Relaxed structures: Mg4RhPd2Ag

One point defect at a time was put into Mg4RhPd2Ag: Rh vacancy; Ag vacancy. The perfect cell has 32 atoms. Its lattice was held, and the atoms relaxed.

Mg4RhPd2Ag (R-3m), relaxed in TM (VASP):
{"group": "R-3m", "cell": {"a": 4.464, "c": 21.884}, "sites": [["Ag", "3b", 0, 0, 0.5], ["Mg", "6c", 0, 0, 0.1213], ["Mg", "6c", 0, 0, 0.3715], ["Pd", "6c", 0, 0, 0.2487], ["Rh", "3a", 0, 0, 0]]}

A neutral Rh vacancy in Mg4RhPd2Ag (R-3m), 32-atom cell, relaxed in r2SCAN (VASP):
{"group": "R-3m", "cell": {"a": 8.956, "c": 21.952}, "sites": [["Ag", "3b", 0, 0, 0.5], ["Ag", "9d", 0, 0.5, 0.5], ["Mg", "6c", 0, 0, 0.1187], ["Mg", "6c", 0, 0, 0.3707], ["Mg", "18h", 0.0011, 0.5006, 0.3711], ["Mg", "18h", 0.0016, 0.5008, 0.8791], ["Pd", "6c", 0, 0, 0.2484], ["Pd", "18h", 0.0039, 0.5019, 0.2474], ["Rh", "9e", 0, 0.5, 0]]}

A neutral Rh vacancy in Mg4RhPd2Ag (R-3m), 32-atom cell, relaxed in PBEsol (VASP):
{"group": "R-3m", "cell": {"a": 8.928, "c": 21.887}, "sites": [["Ag", "3b", 0, 0, 0.5], ["Ag", "9d", 0, 0.5, 0.5], ["Mg", "6c", 0, 0, 0.1187], ["Mg", "6c", 0, 0, 0.3709], ["Mg", "18h", 0, 0.5, 0.6288], ["Mg", "18h", 0.0019, 0.5009, 0.8788], ["Pd", "6c", 0, 0, 0.2486], ["Pd", "18h", 0.0046, 0.5023, 0.2473], ["Rh", "9e", 0, 0.5, 0]]}

A neutral Rh vacancy in Mg4RhPd2Ag (R-3m), 32-atom cell, relaxed in TM (VASP):
{"group": "R-3m", "cell": {"a": 8.927, "c": 21.884}, "sites": [["Ag", "3b", 0, 0, 0.5], ["Ag", "9d", 0, 0.5, 0.5], ["Mg", "6c", 0, 0, 0.1178], ["Mg", "6c", 0, 0, 0.3708], ["Mg", "18h", 0.0015, 0.5007, 0.6289], ["Mg", "18h", 0.0022, 0.5011, 0.8788], ["Pd", "6c", 0, 0, 0.2484], ["Pd", "18h", 0.0057, 0.5029, 0.2471], ["Rh", "9e", 0, 0.5, 0]]}

A neutral Ag vacancy in Mg4RhPd2Ag (R-3m), 32-atom cell, relaxed in r2SCAN (VASP):
{"group": "R-3m", "cell": {"a": 8.956, "c": 21.952}, "sites": [["Ag", "9d", 0, 0.5, 0.5], ["Mg", "6c", 0, 0, 0.1213], ["Mg", "6c", 0, 0, 0.3733], ["Mg", "18h", 0.0017, 0.5009, 0.3716], ["Mg", "18h", 0.0117, 0.5058, 0.1223], ["Pd", "6c", 0, 0, 0.2483], ["Pd", "18h", 0.0056, 0.5028, 0.7501], ["Rh", "3a", 0, 0, 0], ["Rh", "9e", 0, 0.5, 0]]}

A neutral Ag vacancy in Mg4RhPd2Ag (R-3m), 32-atom cell, relaxed in PBEsol (VASP):
{"group": "R-3m", "cell": {"a": 8.928, "c": 21.887}, "sites": [["Ag", "9e", 0, 0.5, 0], ["Mg", "6c", 0, 0, 0.1262], ["Mg", "6c", 0, 0, 0.3782], ["Mg", "18h", 0.0019, 0.5009, 0.8719], ["Mg", "18h", 0.012, 0.506, 0.6227], ["Pd", "6c", 0, 0, 0.2514], ["Pd", "18h", 0.0063, 0.5031, 0.2498], ["Rh", "3b", 0, 0, 0.5], ["Rh", "9d", 0, 0.5, 0.5]]}

A neutral Ag vacancy in Mg4RhPd2Ag (R-3m), 32-atom cell, relaxed in TM (VASP):
{"group": "R-3m", "cell": {"a": 8.927, "c": 21.884}, "sites": [["Ag", "9d", 0, 0.5, 0.5], ["Mg", "6c", 0, 0, 0.1219], ["Mg", "6c", 0, 0, 0.3741], ["Mg", "18h", 0.0022, 0.5011, 0.372], ["Mg", "18h", 0.0136, 0.5068, 0.1229], ["Pd", "6c", 0, 0, 0.2484], ["Pd", "18h", 0.007, 0.5035, 0.7496], ["Rh", "3a", 0, 0, 0], ["Rh", "9e", 0, 0.5, 0]]}
